Relaxed structures: MoAs2

Films of MoAs2 with (110) faces were cut to different thicknesses. Each has the bulk's composition, and bare surfaces. The in-plane lattice was held at the bulk's, and all atoms relaxed.

The (110) surface of MoAs2 (C2/m), 6.1 Å film, relaxed in r2SCAN:
12
Lattice="4.8293 0.0099 0 -1.2821 6.8683 0 0 0 18.4601" pbc="T T F"
As 3.032 5.961 6.617
As 4.245 2.829 7.06
Mo 0.449 5.092 7.354
As 1.881 3.026 7.99
Mo 0.468 0.771 8.259
As 2.844 0.021 8.847
As -0.751 5.11 9.613
Mo 1.626 4.359 10.202
As 0.213 2.105 10.47
Mo 1.645 0.039 11.106
As 2.678 2.312 11.4
As 2.609 6.048 11.843

The (110) surface of MoAs2 (C2/m), 6.1 Å film, relaxed in PBEsol:
12
Lattice="4.8072 0.0002 0 -1.29 6.8261 0 0 0 18.4601" pbc="T T F"
As 2.981 5.841 6.667
As 4.235 2.775 7.088
Mo 0.464 5.037 7.373
As 1.877 2.989 8.027
Mo 0.476 0.736 8.265
As 2.852 0.022 8.854
As -0.778 5.071 9.606
Mo 1.598 4.357 10.195
As 0.196 2.105 10.433
Mo 1.61 0.056 11.087
As 2.645 2.319 11.372
As 2.61 6.078 11.793

The (110) surface of MoAs2 (C2/m), 9.1 Å film, relaxed in r2SCAN:
18
Lattice="4.8293 0.0099 0 -1.2821 6.8683 0 0 0 21.4865" pbc="T T F"
As 3.004 5.91 6.58
As 4.241 2.807 7.052
Mo 0.443 5.08 7.337
As 1.851 3.021 7.995
Mo 0.476 0.733 8.226
As 1.576 6.85 8.842
As -0.763 5.19 9.568
As 0.313 2.16 10.288
Mo 1.59 4.412 10.275
Mo 1.624 0.142 11.212
As 2.901 2.394 11.198
As 2.695 6.232 11.918
As 0.356 4.572 12.644
Mo 2.738 3.821 13.26
As 1.363 1.533 13.492
Mo 1.489 6.343 14.15
As 3.802 1.757 14.434
As 3.757 5.522 14.906

The (110) surface of MoAs2 (C2/m), 9.1 Å film, relaxed in PBEsol:
18
Lattice="4.8072 0.0002 0 -1.29 6.8261 0 0 0 21.4865" pbc="T T F"
As 2.97 5.796 6.65
As 4.244 2.746 7.099
Mo 0.462 5.019 7.382
As 1.87 2.98 8.042
Mo 0.494 0.694 8.259
As 1.583 6.801 8.874
As -0.784 5.135 9.581
As 0.312 2.143 10.286
Mo 1.571 4.384 10.282
Mo 1.62 0.134 11.205
As 2.878 2.375 11.2
As 2.684 6.209 11.905
As 0.317 4.543 12.612
Mo 2.696 3.824 13.227
As 1.321 1.538 13.445
Mo 1.438 6.325 14.105
As 3.754 1.772 14.388
As 3.738 5.548 14.836

The (110) surface of MoAs2 (C2/m), 12.1 Å film, relaxed in r2SCAN:
24
Lattice="4.8293 0.0099 0 -1.2821 6.8683 0 0 0 24.5129" pbc="T T F"
As 2.987 5.929 6.558
As 4.234 2.808 7.031
Mo 0.428 5.085 7.328
As 1.843 3.029 7.96
Mo 0.467 0.744 8.209
As 1.569 6.86 8.82
As -0.791 5.195 9.541
Mo 1.573 4.418 10.245
As 0.308 2.167 10.267
Mo 1.623 0.14 11.19
As 2.892 2.416 11.177
As 2.7 6.198 11.946
As 0.352 4.648 12.567
As 1.443 1.561 13.336
Mo 2.712 3.837 13.323
As 4.027 1.81 14.246
Mo 1.479 6.428 14.268
As -0.985 5.641 14.972
As 1.484 3.986 15.693
Mo 3.867 3.233 16.304
As 2.492 0.949 16.553
Mo 2.625 5.761 17.184
As 0.1 1.17 17.482
As 0.066 4.917 17.955

The (110) surface of MoAs2 (C2/m), 12.1 Å film, relaxed in PBEsol:
24
Lattice="4.8072 0.0002 0 -1.29 6.8261 0 0 0 24.5129" pbc="T T F"
As 2.964 5.807 6.648
As 4.249 2.739 7.096
Mo 0.457 5.016 7.393
As 1.873 2.98 8.025
Mo 0.497 0.698 8.261
As 1.588 6.802 8.871
As -0.799 5.133 9.576
As 0.322 2.141 10.284
Mo 1.565 4.38 10.274
Mo 1.627 0.124 11.202
As 2.886 2.39 11.193
As 2.693 6.17 11.951
As 0.324 4.599 12.562
As 1.421 1.553 13.32
Mo 2.68 3.818 13.311
As 3.985 1.801 14.229
Mo 1.452 6.389 14.239
As -0.992 5.636 14.937
As 1.429 3.967 15.642
Mo 3.81 3.245 16.252
As 2.434 0.962 16.488
Mo 2.56 5.753 17.12
As 0.058 1.204 17.417
As 0.053 4.962 17.865
